Relaxed structures: Ta2Ru3IrAl2

One point defect at a time was put into Ta2Ru3IrAl2: Ta-on-Al antisite (next to 8 Ru); Ta vacancy (8-fold site). The perfect cell has 32 atoms. Its lattice was held, and the atoms relaxed.

Ta2Ru3IrAl2 (P4mm), relaxed in PBEsol:
{"group": "P4mm", "cell": {"a": 3.06, "c": 12.307}, "sites": [["Al", "1b", 0.5, 0.5, 0.0021], ["Al", "1b", 0.5, 0.5, 0.4954], ["Ir", "1a", 0, 0, 0.6146], ["Ru", "1a", 0, 0, 0.1239], ["Ru", "1a", 0, 0, 0.376], ["Ru", "1a", 0, 0, 0.8834], ["Ta", "1b", 0.5, 0.5, 0.2487], ["Ta", "1b", 0.5, 0.5, 0.7559]]}

A neutral Ta-on-Al antisite (next to 8 Ru) in Ta2Ru3IrAl2 (P4mm), 32-atom cell, relaxed in r2SCAN:
{"group": "I4mm", "cell": {"a": 6.142, "c": 24.717}, "sites": [["Al", "2a", 0, 0, 0.2519], ["Al", "2a", 0, 0, 0.4989], ["Al", "2a", 0, 0, 0.7522], ["Al", "4b", 0, 0.5, 0.2521], ["Al", "4b", 0, 0.5, 0.499], ["Ir", "8c", 0.2495, 0.2495, 0.6936], ["Ru", "8c", 0.2475, 0.2475, 0.558], ["Ru", "8c", 0.2484, 0.2484, 0.4373], ["Ru", "8c", 0.2496, 0.2496, 0.3116], ["Ta", "2a", 0, 0, 0.125], ["Ta", "2a", 0, 0, 0.374], ["Ta", "2a", 0, 0, 0.6245], ["Ta", "2a", 0, 0, 0.8735], ["Ta", "2a", 0, 0, 0.9998], ["Ta", "4b", 0, 0.5, 0.1235], ["Ta", "4b", 0, 0.5, 0.3748]]}

A neutral Ta-on-Al antisite (next to 8 Ru) in Ta2Ru3IrAl2 (P4mm), 32-atom cell, relaxed in PBEsol:
{"group": "I4mm", "cell": {"a": 6.12, "c": 24.614}, "sites": [["Al", "2a", 0, 0, 0.2519], ["Al", "2a", 0, 0, 0.4988], ["Al", "2a", 0, 0, 0.7523], ["Al", "4b", 0, 0.5, 0.2521], ["Al", "4b", 0, 0.5, 0.4989], ["Ir", "8c", 0.2495, 0.2495, 0.6933], ["Ru", "8c", 0.2472, 0.2472, 0.558], ["Ru", "8c", 0.2481, 0.2481, 0.4376], ["Ru", "8c", 0.2496, 0.2496, 0.3114], ["Ta", "2a", 0, 0, 0.1248], ["Ta", "2a", 0, 0, 0.374], ["Ta", "2a", 0, 0, 0.6245], ["Ta", "2a", 0, 0, 0.8737], ["Ta", "2a", 0, 0, 0.9998], ["Ta", "4b", 0, 0.5, 0.1234], ["Ta", "4b", 0, 0.5, 0.3748]]}

A neutral Ta vacancy (8-fold site) in Ta2Ru3IrAl2 (P4mm), 32-atom cell, relaxed in r2SCAN:
{"group": "I4mm", "cell": {"a": 6.142, "c": 24.717}, "sites": [["Al", "2a", 0, 0, 0.2573], ["Al", "2a", 0, 0, 0.4946], ["Al", "2a", 0, 0, 0.7563], ["Al", "2a", 0, 0, 0.995], ["Al", "4b", 0, 0.5, 0.2548], ["Al", "4b", 0, 0.5, 0.4965], ["Ir", "8c", 0.2498, 0.2498, 0.1902], ["Ru", "8c", 0.2493, 0.2493, 0.8118], ["Ru", "8c", 0.2496, 0.2496, 0.5606], ["Ru", "8c", 0.2498, 0.2498, 0.9381], ["Ta", "2a", 0, 0, 0.1218], ["Ta", "2a", 0, 0, 0.6224], ["Ta", "2a", 0, 0, 0.8757], ["Ta", "4b", 0, 0.5, 0.1223], ["Ta", "4b", 0, 0.5, 0.3755]]}

A neutral Ta vacancy (8-fold site) in Ta2Ru3IrAl2 (P4mm), 32-atom cell, relaxed in PBEsol:
{"group": "I4mm", "cell": {"a": 6.12, "c": 24.614}, "sites": [["Al", "2a", 0, 0, 0.257], ["Al", "2a", 0, 0, 0.4949], ["Al", "2a", 0, 0, 0.7562], ["Al", "2a", 0, 0, 0.9952], ["Al", "4b", 0, 0.5, 0.2548], ["Al", "4b", 0, 0.5, 0.4966], ["Ir", "8c", 0.2499, 0.2499, 0.1906], ["Ru", "8c", 0.2495, 0.2495, 0.4379], ["Ru", "8c", 0.2496, 0.2496, 0.5601], ["Ru", "8c", 0.25, 0.25, 0.3121], ["Ta", "2a", 0, 0, 0.1217], ["Ta", "2a", 0, 0, 0.6223], ["Ta", "2a", 0, 0, 0.8757], ["Ta", "4b", 0, 0.5, 0.1222], ["Ta", "4b", 0, 0.5, 0.3756]]}
